Computed properties of Li2Ag4SnGe (P4/mmm)

This crystal was built from LiAg2Sn (Fm-3m) by making a 1 + 1 superlattice of Sn and Ge (001) planes.

Method
We optimised the atoms and lattice with plane-wave PBEsol in VASP, keeping the symmetry. For comparison we relaxed it with the machine-learned potential PET-OMat-S.

Computing times, on virtual CPUs of a shared server
Method | k-points | One run
PBEsol (VASP) | 9×9×6 | 3.3 min on 1 CPU
LAK (VASP) | 9×9×6 | 2.4 min on 2 CPUs
PET-OMat-S | n/a | under 1 s on 1 CPU
One run is the wall time to compute the 8-atom cell from scratch, at fixed geometry with those k-points, plus any analysis of its bands, orbitals and charges, which differs between methods.

The density of states is a broadened average over interpolated bands, and can be 20% or more from the value at the Fermi level itself. The k-mesh alone can make changes of about 3% in the density of states, so its trend here is hardly resolved.

Structure
Tetragonal, P4/mmm (No. 123), with a = 4.484 Å, c = 6.602 Å
Li 1a (0, 0, 0), 1d (1/2, 1/2, 1/2)
Ag 4i (0, 1/2, 0.232)
Ge 1c (1/2, 1/2, 0)
Sn 1b (0, 0, 1/2)

Stability
At 0 K, PET-OMat-S finds no imaginary vibration in a supercell of 64 atoms.

Properties
Formation energy (eV/atom): PBEsol gives −0.218, PET-OMat-S gives −0.206
Volume per atom (Å³): PBEsol gives 16.59, PET-OMat-S gives 17.67
Bulk modulus (GPa): PET-OMat-S gives 63
Density of states within 0.4 eV of E_F (states/eV per atom): PBEsol gives 0.23

It has no band gap in PBEsol.